Tetragonal EuNaInHg from first principles

This crystal was built from SrCaIn2 (Fm-3m) by replacing Ca by Na, then making a 1 + 1 superlattice of In and Hg (001) planes, then replacing Sr by Eu.

Method
We optimised the atoms and lattice with plane-wave PBE, keeping the symmetry. For comparison we relaxed it with the machine-learned potential PET-OMat-S and r2SCAN.

Computing times, on virtual CPUs of a shared Intel Xeon (Granite Rapids) server
Method | k-points | One run
PBE | 7×7×5 | 2.1 min on 1 CPU
r2SCAN | 7×7×5 | 2.1 min on 2 CPUs
PET-OMat-S | n/a | under 1 s on 1 CPU
One run is the wall time to compute the 8-atom cell from scratch, at fixed geometry with those k-points, plus any analysis of its bands, orbitals and charges, which differs between methods.

The density of states is a broadened average over interpolated bands, and can be 20% or more from the value at the Fermi level itself. The orbitals' densities at the program's own Fermi level add up to more than the PBE density of states. Two such values in three are over 10% too low, and some by half. PBE: Without U the 4f levels lie too near the Fermi level. r2SCAN: Without U the 4f levels lie too near the Fermi level. Bulk EuNaInHg was computed with parallel spins. At its relaxed geometry under PBE, the lower of two antiparallel starts ends within 15 meV per magnetic atom, so the true order is left open.

Structure
The crystal is tetragonal (P4/nmm). Its primitive cell in POSCAR format:
EuNaInHg
1.0
5.332 0 0
0 5.332 0
0 0 7.9243
Na Eu Hg In
2 2 2 2
Direct
0.5 0.5 0.0035
0 0 0.4965
0 0 0.0067
0.5 0.5 0.4933
0 0.5 0.25
0.5 0 0.25
0.5 0 0.75
0 0.5 0.75

Properties
Property | Method and value
Formation energy (eV/atom) | PBE gives −0.346, PET-OMat-S gives −0.350, r2SCAN gives −0.406
Spin moment per atom (μB) | PBE gives 1.78, r2SCAN gives 1.79
Volume per atom (Å³) | PBE gives 28.16, PET-OMat-S gives 28.20, r2SCAN gives 27.39
Bulk modulus (GPa) | PET-OMat-S gives 25
Density of states at E_F (states/eV per atom) | PBE gives 1.05, r2SCAN gives 0.81

It has no band gap in PBE, and the states at the Fermi level are mainly Eu f.

Stability
At 0 K, PET-OMat-S finds a vibration that is very soft or unstable.